Computed properties of Sn2Si3Ge5 (I-4m2)

The starting structure is that of SiGe (F-43m), with 2/5 of the Si replaced by Sn in one ordered arrangement.

How was it computed?
The DFT code relaxed the cell in PBEsol, with the DFT code's soft PAW datasets, plane waves to 420 eV, Gaussian smearing of 0.1 eV. A copy was also relaxed with the machine-learned potential PET-MAD-S 1.6 and r2SCAN.

Computing times, on virtual CPUs of a shared Intel Xeon (Granite Rapids) server
Method | k-points | One run
PBEsol | 8×8×8 | 4.4 min on 1 CPU
r2SCAN | 8×8×8 | 4.2 min on 2 CPUs
PET-MAD-S 1.6 | n/a | under 1 s on 1 CPU
One run is the wall time to compute the 10-atom cell from scratch, at fixed geometry with those k-points, plus any analysis of its bands, orbitals and charges, which differs between methods.

What does the calculation predict?
Property | Method and value
Band gap (eV) | PBEsol gives 0.05, r2SCAN gives 0.34
Formation energy (eV/atom) | PBEsol gives 0.063, PET-MAD-S 1.6 gives 0.060, r2SCAN gives 0.068
Volume per atom (Å³) | PBEsol gives 23.93, PET-MAD-S 1.6 gives 24.14, r2SCAN gives 24.05
Bulk modulus (GPa) | PET-MAD-S 1.6 gives 65

The PBEsol gap is so narrow that the bands may be crossed or inverted.

What is known of its stability?
At 0 K, PET-MAD-S 1.6 finds no imaginary vibration at the zone centre. In PBEsol it is unstable against its elements.

Where are the atoms?
data_Sn2Si3Ge5
_symmetry_space_group_name_H-M 'I-4m2'
_symmetry_Int_Tables_number 119
_cell_length_a 4.067
_cell_length_b 4.067
_cell_length_c 28.934
_cell_angle_alpha 90
_cell_angle_beta 90
_cell_angle_gamma 90
loop_
_atom_site_label
_atom_site_fract_x
_atom_site_fract_y
_atom_site_fract_z
Si1 0 0 0
Si2 0 0 0.2035
Ge1 0.5 0 0.0459
Ge2 0 0.5 0.1577
Ge3 0.5 0 0.25
Sn1 0 0 0.3982

Si has 4 Ge at 2.43 to 2.44 Å; Sn has 4 Ge at 2.60 Å.